Relaxed structures: SrPdP

Films of SrPdP with (100) faces were cut to different thicknesses. Each has the bulk's composition, and bare surfaces. Indices refer to the conventional cell of the ordered crystal (I41md). The in-plane lattice was held at the bulk's, and all atoms relaxed.

SrPdP (I41md), relaxed in PBEsol:
{"group": "I4_1md", "cell": {"a": 4.203, "c": 14.284}, "sites": [["P", "4a", 0, 0, 0.1671], ["Pd", "4a", 0, 0, 0.3344], ["Sr", "4a", 0, 0, 0.75]]}

The (100) surface of SrPdP (I41md), 6.3 Å film, relaxed in r2SCAN:
18
Lattice="4.2476 0 0 0 14.4242 0 0 0 17.2032" pbc="T T F"
Pd 0 2.359 6.244
P 2.124 1.355 6.394
Sr 2.124 6.85 6.491
P 0 4.665 6.594
Sr 0 11.032 6.688
Pd 2.124 13.462 6.727
Sr 0 0.188 8.602
Sr 2.124 3.478 8.602
Pd 0 5.944 8.602
P 0 8.323 8.602
Pd 2.124 9.48 8.602
P 2.124 12.012 8.602
Sr 0 11.032 10.516
Pd 2.124 13.462 10.476
P 0 4.665 10.609
Sr 2.124 6.85 10.712
P 2.124 1.355 10.809
Pd 0 2.359 10.96

The (100) surface of SrPdP (I41md), 6.3 Å film, relaxed in PBEsol:
18
Lattice="4.2033 0 0 0 14.284 0 0 0 17.2032" pbc="T T F"
Pd 0 2.336 6.276
P 2.102 1.327 6.412
Sr 2.102 6.806 6.535
P 0 4.62 6.609
Sr 0 10.928 6.69
Pd 2.102 13.314 6.74
Sr 0 0.181 8.602
Sr 2.102 3.437 8.602
Pd 0 5.879 8.602
P 0 8.252 8.602
Pd 2.102 9.42 8.602
P 2.102 11.884 8.602
Sr 0 10.928 10.514
Pd 2.102 13.314 10.464
P 0 4.62 10.594
Sr 2.102 6.806 10.668
P 2.102 1.327 10.791
Pd 0 2.336 10.927

The (100) surface of SrPdP (I41md), 8.4 Å film, relaxed in r2SCAN:
24
Lattice="4.2476 0 0 0 14.4242 0 0 0 19.3048" pbc="T T F"
Pd 0 2.314 6.423
Sr 2.124 6.716 6.37
Sr 0 11.184 6.547
P 2.124 1.379 6.624
P 0 4.604 6.688
Pd 2.124 13.504 6.713
P 0 8.371 8.065
Pd 2.124 9.549 8.197
P 2.124 12.021 8.532
Pd 0 5.982 8.624
Sr 0 0.114 8.786
Sr 2.124 3.51 8.79
Sr 2.124 7.326 10.519
Sr 0 10.722 10.515
Pd 2.124 13.194 10.681
P 0 4.809 10.773
Pd 0 2.337 11.108
P 2.124 1.159 11.24
Pd 0 6.292 12.592
P 2.124 11.816 12.617
P 0 8.591 12.681
Sr 2.124 3.972 12.758
Pd 2.124 9.526 12.882
Sr 0 13.928 12.935

The (100) surface of SrPdP (I41md), 8.4 Å film, relaxed in PBEsol:
24
Lattice="4.2033 0 0 0 14.284 0 0 0 19.3048" pbc="T T F"
Sr 2.102 6.678 6.416
Pd 0 2.284 6.47
P 2.102 1.362 6.593
Sr 0 11.073 6.579
P 0 4.565 6.701
Pd 2.102 13.367 6.726
P 0 8.29 8.13
Pd 2.102 9.469 8.224
Pd 0 5.914 8.634
P 2.102 11.903 8.555
Sr 0 0.101 8.785
Sr 2.102 3.47 8.787
Sr 2.102 7.243 10.519
Sr 0 10.612 10.518
P 0 4.761 10.75
Pd 2.102 13.056 10.671
Pd 0 2.327 11.081
P 2.102 1.148 11.174
Pd 0 6.225 12.579
P 2.102 11.707 12.604
Sr 2.102 3.931 12.725
P 0 8.504 12.711
Pd 2.102 9.426 12.835
Sr 0 13.82 12.888

The (100) surface of SrPdP (I41md), 10.5 Å film, relaxed in r2SCAN:
30
Lattice="4.2476 0 0 0 14.4242 0 0 0 21.4064" pbc="T T F"
Pd 0 2.331 6.343
P 2.124 1.332 6.391
Sr 2.124 6.815 6.494
Sr 0 11.12 6.641
P 0 4.664 6.681
Pd 2.124 13.447 6.651
P 0 8.394 8.315
Pd 2.124 9.566 8.37
Sr 0 0.061 8.616
Sr 2.124 3.514 8.611
P 2.124 12.025 8.58
Pd 0 6.005 8.665
P 2.124 1.173 10.703
Pd 0 2.4 10.703
P 0 4.788 10.703
Sr 2.124 7.283 10.703
Sr 0 10.789 10.703
Pd 2.124 13.136 10.703
Pd 0 6.005 12.742
Sr 0 0.061 12.79
Sr 2.124 3.514 12.795
P 2.124 12.025 12.826
Pd 2.124 9.566 13.037
P 0 8.394 13.091
P 0 4.664 14.725
Sr 0 11.12 14.765
Pd 2.124 13.447 14.756
Sr 2.124 6.815 14.912
P 2.124 1.332 15.015
Pd 0 2.331 15.063

The (100) surface of SrPdP (I41md), 10.5 Å film, relaxed in PBEsol:
30
Lattice="4.2033 0 0 0 14.284 0 0 0 21.4064" pbc="T T F"
P 2.102 1.317 6.437
Pd 0 2.307 6.385
Sr 2.102 6.765 6.534
P 0 4.614 6.708
Sr 0 11.008 6.67
Pd 2.102 13.308 6.687
P 0 8.312 8.355
Pd 2.102 9.481 8.394
Sr 0 0.057 8.633
Sr 2.102 3.484 8.633
P 2.102 11.903 8.608
Pd 0 5.945 8.674
P 2.102 1.162 10.703
Pd 0 2.373 10.703
P 0 4.744 10.703
Sr 2.102 7.216 10.703
Sr 0 10.677 10.703
Pd 2.102 13.016 10.703
Pd 0 5.945 12.733
Sr 0 0.057 12.773
Sr 2.102 3.484 12.774
P 2.102 11.903 12.799
Pd 2.102 9.481 13.012
P 0 8.312 13.052
P 0 4.614 14.699
Sr 0 11.008 14.736
Pd 2.102 13.308 14.719
Sr 2.102 6.765 14.873
P 2.102 1.317 14.97
Pd 0 2.307 15.021
